Orthorhombic Na3ClI2 from first principles

Na3ClI2 was modelled from Li3ClI2 (Imm2) by replacing Li by Na.

VASP relaxed the cell in HSE06, with PBE PAW potentials (Na_pv, Cl, I_GW), a 520 eV cutoff, Gaussian smearing of 0.02 eV, 25% exact exchange screened at 0.2 1/Å, and energies, forces and stresses corrected to twice the k-points along each axis by r2SCAN's change. That geometry also served for PBEsol+SOC (GPAW). A copy was also relaxed with r2SCAN (VASP).

Computing times, on virtual CPUs of a shared Intel Xeon server
Method | k-points | One run
HSE06 (VASP) | 4×4×4 | not given
r2SCAN (VASP) | 6×6×6 | not given
PBEsol+SOC (GPAW) | 6×6×6 | 8.4 min on 2 CPUs
N12-SX (VASP) | 4×4×4 | not given
One run is the wall time to compute the 6-atom cell from scratch, at fixed geometry with those k-points, plus any analysis of its bands, orbitals and charges, which differs between methods. Semilocal runs correct the energies, forces and stresses of HSE06 (VASP) for a coarse k-mesh, and a single run's time leaves them out.

The formation energy's elemental references include the I2 molecule. The HSE06 k-mesh is coarse, which can put its gap about 0.05 eV off.

The crystal is orthorhombic (Imm2). Its primitive cell in POSCAR format:
Na3ClI2
1.0
-4.8162 0 0
0 0 -6.6953
2.4081 -7.3347 -3.3477
Na Cl I
3 1 2
Direct
0 0.0038 0
0.6521 0.4242 0.3043
0.3479 0.7285 0.6957
0.5 0.8026 0
0.8373 0.4576 0.6746
0.1627 0.1322 0.3254

Property | HSE06 | r2SCAN | PBEsol+SOC
Band gap (eV) | 4.58 | 4.24 | 3.28
Formation energy (eV/atom) | −1.548 | −1.667 | n/a
Volume per atom (Å³) | 39.42 | 38.32 | n/a
Harmonic-mean electron mass (m_e) | n/a | 0.391 | n/a

In HSE06 the gap is nearly direct; the valence edge is mainly I p; the conduction edge is mainly Na s and I s. SCAN+rVV10 in the program VASP has no result, as its relaxation didn't settle in 14 steps.

At 0 K, PBEsol in the program VASP finds no imaginary vibration at the zone centre.